Crystal record: Mn6Ni2CN (P4/mmm)

This crystal was derived from Mn6Zn2CN (P4/mmm) by replacing Zn by Hg, then replacing Hg by Ni.

Method
The geometry is from PBE (VASP, 520 eV cutoff) under symmetry constraints. Values from the machine-learned potential PET-OMat-S follow a separate relaxation.

Computing times, on virtual CPUs of a shared server
Method | k-points | One run
PBE (VASP) | 8×8×4 | 2.8 min on 6 CPUs
PET-OMat-S | n/a | under 1 s on 1 CPU
One run is the wall time to compute the 10-atom cell from scratch, at fixed geometry with those k-points, plus any analysis of its bands, orbitals and charges, which differs between methods.

A machine-learned potential finds that this structure, once disturbed, distorts and gains at least 19 meV per atom. The formation energy's elemental references include diamond-cubic C and antiferromagnetic fcc Mn. The spins were started parallel, and another order may lie lower.

Structure
The crystal is tetragonal (P4/mmm). Its primitive cell in JSON:
{"lattice_angstrom": [[3.8363, 0.0, 0.0], [0.0, 3.8363, 0.0], [0.0, 0.0, 7.6608]], "species": ["C", "N", "Mn", "Mn", "Mn", "Mn", "Mn", "Mn", "Ni", "Ni"], "fractional": [[0.0, 0.0, 0.5], [0.0, 0.0, 0.0], [0.0, 0.0, 0.25], [0.0, 0.0, 0.75], [0.0, 0.5, 0.0], [0.0, 0.5, 0.5], [0.5, 0.0, 0.0], [0.5, 0.0, 0.5], [0.5, 0.5, 0.2489], [0.5, 0.5, 0.7511]]}

Properties
Formation energy (eV/atom): PBE gives −0.072, PET-OMat-S gives −0.108
Spin moment per atom (μB): PBE gives 1.71
Volume per atom (Å³): PBE gives 11.27, PET-OMat-S gives 11.43
Bulk modulus (GPa): PET-OMat-S gives 93

It has no band gap in PBE, and the states at the Fermi level are mainly Mn d.

Stability
At 0 K, PET-OMat-S finds it unstable, with imaginary vibration in a supercell of 40 atoms (down to 61i cm⁻¹).